Computed properties of NbSb4 (C2/c)

This crystal was built from VP4 (C2/c) by replacing P by Sb, then replacing V by Nb.

PBEsol: plane-wave DFT, gave the structure
HSE06: hybrid DFT, relaxed for itself
PET-OMat-S: machine-learned potential, relaxed for itself
r2SCAN: meta-GGA DFT, relaxed for itself

Computing times, on virtual CPUs of a shared AMD EPYC server
Method | k-points | One run
PBEsol | 6×6×5 | 63 s on 1 CPU
r2SCAN | 6×6×5 | 59 s on 1 CPU
HSE06 | 6×6×5 | 89 s on 8 CPUs
HISS | 6×6×5 | 73 s on 8 CPUs
PET-OMat-S | n/a | under 1 s on 1 CPU
PBEsol+DMFT (w2dynamics) | 6×6×6 | not given
One run is the wall time to compute the 10-atom cell from scratch, at fixed geometry with those k-points, plus any analysis of its bands, orbitals and charges, which differs between methods. DMFT's k-points and times are for primitive cells, which can have fewer atoms, and one run covers its bands and all the iterations of its loop.

PBEsol: This metal's shear constants change too much with the k-mesh or smearing to give. HSE06 tends to make a metal's bands too wide and its moments too large, so a GGA is often nearer to measurement. The density of states is a broadened average over interpolated bands, and can be 20% or more from the value at the Fermi level itself.

The crystal is monoclinic (C2/c). Its primitive cell in extended XYZ format, in Å:
10
Lattice="6.6229 1.0561 3.0409 -6.6229 1.0561 3.0409 0 -6.7912 0.0009" pbc="T T T"
Sb 1.188 -4.107 4.483
Sb -1.188 -0.572 1.6
Sb 1.188 -3.967 1.6
Sb -1.188 -0.711 4.483
Sb 2.737 -0.518 4.456
Sb -2.737 -4.161 1.627
Sb 2.737 -0.765 1.627
Sb -2.737 -3.914 4.456
Nb 5.911 -4.037 3.042
Nb -5.911 -0.642 3.041

At 0 K, PBEsol finds no imaginary vibration at the zone centre. In PBEsol it is unstable against its elements.

Property | PBEsol | HSE06 | PET-OMat-S | r2SCAN
Formation energy (eV/atom) | 0.049 | 0.002 | 0.057 | 0.012
Volume per atom (Å³) | 27.36 | 27.60 | 28.59 | 28.30
Bulk modulus (GPa) | 69 | n/a | 53 | 67
Density of states at E_F (states/eV per atom) | 0.50 | 0.38 | n/a | 0.47
Highest phonon at Γ (cm⁻¹) | 233 | n/a | 208 | 221

It has no band gap in PBEsol, and the states at the Fermi level are mainly Nb d and Sb p. It has none in HSE06 or HISS either. Dynamical mean-field theory (PBEsol+DMFT in w2dynamics; U = 3 eV and J = 0.48 eV on Nb d; a static U of 2 eV on Sb p) describes the paramagnet at 600 K. Such results depend on U and J, and some true Mott insulators stay metals. The paramagnet is a Fermi liquid. It has a mass enhancement of 1.2 and no large unscreened d moment.